Crystal record: AlVC2 (R3m)

The starting structure is that of SiC (F-43m), with Si replaced by equal parts of Al and V in one ordered arrangement.

Method
We optimised the atoms and lattice with plane-wave PBEsol in GPAW, keeping the symmetry. We then ran r2SCAN (VASP) on the result. For comparison we relaxed it with the machine-learned potential PET-MAD-S 1.6+D3(BJ).

Computing times, on virtual CPUs of a shared server
Method | k-points | One run
PBEsol (GPAW) | 11×11×11 | 1.9 min on 2 CPUs
r2SCAN (VASP) | 11×11×11 | not given
PET-MAD-S 1.6+D3(BJ) | n/a | under 1 s on 1 CPU
One run is the wall time to compute the 4-atom cell from scratch, at fixed geometry with those k-points, plus any analysis of its bands, orbitals and charges, which differs between methods.

The formation energy's elemental references include diamond-cubic C. In PBEsol, the conduction edge lies off the points of symmetry and was only roughly located, which at times puts the electron mass 10% or more off. In PBEsol, the valence edge lies off the points of symmetry and was only roughly located, which at times puts the hole mass 10% or more off.

Properties
Property | Method and value
Band gap (eV) | PBEsol gives 0.84, r2SCAN gives 0.92
Formation energy (eV/atom) | PBEsol gives 0.209, PET-MAD-S 1.6+D3(BJ) gives 0.064
Volume per atom (Å³) | PBEsol gives 11.70, PET-MAD-S 1.6+D3(BJ) gives 11.64
Bulk modulus (GPa) | PET-MAD-S 1.6+D3(BJ) gives 174
Harmonic-mean electron mass (m_e) | PBEsol gives 0.669, r2SCAN gives 0.639
Harmonic-mean hole mass (m_e) | PBEsol gives 1.32, r2SCAN gives 3.56
Shear modulus (GPa) | PET-MAD-S 1.6+D3(BJ) gives 67
Debye temperature from elasticity (K) | PET-MAD-S 1.6+D3(BJ) gives 632

In PBEsol the gap is indirect; the conduction edge is mainly V d.

Stability
At 0 K, PBEsol finds no imaginary vibration at the zone centre. In PBEsol it is unstable against its elements.

Structure
data_AlVC2
_symmetry_space_group_name_H-M 'R3m'
_symmetry_Int_Tables_number 160
_cell_length_a 3.253
_cell_length_b 3.253
_cell_length_c 15.316
_cell_angle_alpha 90
_cell_angle_beta 90
_cell_angle_gamma 120
loop_
_atom_site_label
_atom_site_fract_x
_atom_site_fract_y
_atom_site_fract_z
C1 0 0 0.9952
C2 0 0 0.5062
Al1 0 0 0.3714
V1 0 0 0.8772

Al has 4 C at 1.99 to 2.07 Å; V has 4 C at 1.81 to 1.96 Å.